Relaxed structures: MnFePtNi

Hydrostatic pressure was applied to MnFePtNi. The atoms and the lattice relaxed at each pressure.

MnFePtNi (P4mm), spin-polarized, not the ground state, unstable to distortion according to a learned potential, relaxed in PBEsol (VASP):
{"group": "P4mm", "cell": {"a": 3.046, "c": 5.502}, "sites": [["Fe", "1a", 0, 0, 0.4801], ["Mn", "1a", 0, 0, 0.0175], ["Ni", "1b", 0.5, 0.5, 0.2581], ["Pt", "1b", 0.5, 0.5, 0.7444]]}

MnFePtNi (P4mm), at 3 GPa, spin-polarized, not the ground state, relaxed in PBEsol (VASP):
{"group": "P4mm", "cell": {"a": 3.029, "c": 5.478}, "sites": [["Fe", "1a", 0, 0, 0.4795], ["Mn", "1a", 0, 0, 0.0181], ["Ni", "1b", 0.5, 0.5, 0.2577], ["Pt", "1b", 0.5, 0.5, 0.7447]]}

MnFePtNi (P4mm), at 6 GPa, spin-polarized, not the ground state, relaxed in PBEsol (VASP):
{"group": "P4mm", "cell": {"a": 3.012, "c": 5.457}, "sites": [["Fe", "1a", 0, 0, 0.4789], ["Mn", "1a", 0, 0, 0.0188], ["Ni", "1b", 0.5, 0.5, 0.2572], ["Pt", "1b", 0.5, 0.5, 0.7451]]}

MnFePtNi (P4mm), at 12 GPa, spin-polarized, not the ground state, relaxed in PBEsol (VASP) (doubtful: the cell's symmetry or starting geometry may have kept it from a lower structure):
{"group": "P4mm", "cell": {"a": 3.022, "c": 5.092}, "sites": [["Fe", "1a", 0, 0, 0.4714], ["Mn", "1a", 0, 0, 0.0248], ["Ni", "1b", 0.5, 0.5, 0.2534], ["Pt", "1b", 0.5, 0.5, 0.7505]]}
